Relaxed structures: Pt3PdSi4

One point defect at a time was put into Pt3PdSi4: Pd vacancy; Pt vacancy (site 1 of 3). The perfect cell has 32 atoms. Its lattice was held, and the atoms relaxed.

A neutral Pd vacancy in Pt3PdSi4 (Pm), 32-atom cell, relaxed in PBEsol:
31
Lattice="-5.5484 0 -5.9531 5.5676 0 -5.9562 -5.558 -7.1561 0.0015" pbc="T T T"
Pt -2.757 -5.42 -10.059
Pt -2.766 -1.809 -9.989
Si -4.548 -3.581 -9.434
Si 1.131 0 -9.352
Si -6.519 -5.355 -8.443
Si -1.012 -5.399 -8.417
Si -0.961 -1.802 -8.445
Pd -2.789 -3.708 -7.755
Pd -2.768 0 -7.74
Pt 0.043 0 -7.151
Pt -5.564 -3.555 -7.133
Pt -0.006 -3.601 -7.134
Si -3.713 -5.562 -6.472
Si -3.775 -1.836 -6.45
Si 1.845 -1.594 -6.473
Si 3.641 0 -5.645
Si -1.767 0 -5.469
Si -7.332 -3.57 -5.443
Si -1.774 -3.586 -5.445
Pt -5.531 -5.371 -4.83
Pt -0.002 -5.392 -4.81
Pt -5.56 -1.764 -4.808
Pt 0.027 -1.785 -4.832
Pt -2.767 -1.737 -4.104
Pt -2.775 -5.347 -4.034
Si -4.558 -3.575 -3.48
Si 1.015 0 -3.453
Si -1.021 -1.757 -2.462
Pd -2.799 -3.448 -1.8
Pt -0.04 0 -1.182
Si -3.784 -5.321 -0.496

A neutral Pt vacancy (site 1 of 3) in Pt3PdSi4 (Pm), 32-atom cell, relaxed in PBEsol:
31
Lattice="-5.5484 0 -5.9531 5.5676 0 -5.9562 -5.558 -7.1561 0.0015" pbc="T T T"
Pt -2.735 -1.985 -10.089
Si -4.537 -7.14 -9.439
Si -4.537 -3.594 -9.439
Si -6.545 -5.367 -8.466
Si -1.021 -5.367 -8.469
Si -0.973 -1.812 -8.434
Pd -2.756 -0.036 -7.868
Pd -2.762 -7.049 -7.786
Pd -2.762 -3.685 -7.786
Pt -5.571 -7.152 -7.1
Pt -5.571 -3.582 -7.1
Pt 0.029 -3.588 -7.105
Si -3.771 -1.809 -6.466
Si 1.787 -1.769 -6.468
Si -3.81 -5.367 -6.433
Si -9.199 -5.367 -6.264
Si -7.396 -6.939 -5.452
Si -7.396 -3.795 -5.452
Si -1.785 -3.508 -5.448
Si 3.773 -0.07 -5.449
Pt -5.615 -5.367 -4.766
Pt 0.063 -5.367 -4.778
Pt -5.535 -1.78 -4.796
Pt 0.023 -1.798 -4.797
Pt -2.776 -5.367 -4.167
Pt -2.745 -1.593 -4.134
Si -4.556 -3.567 -3.464
Si 1.002 -0.011 -3.466
Si -0.982 -1.766 -2.479
Pd -2.766 -3.542 -1.914
Pt -5.539 -7.146 -1.149
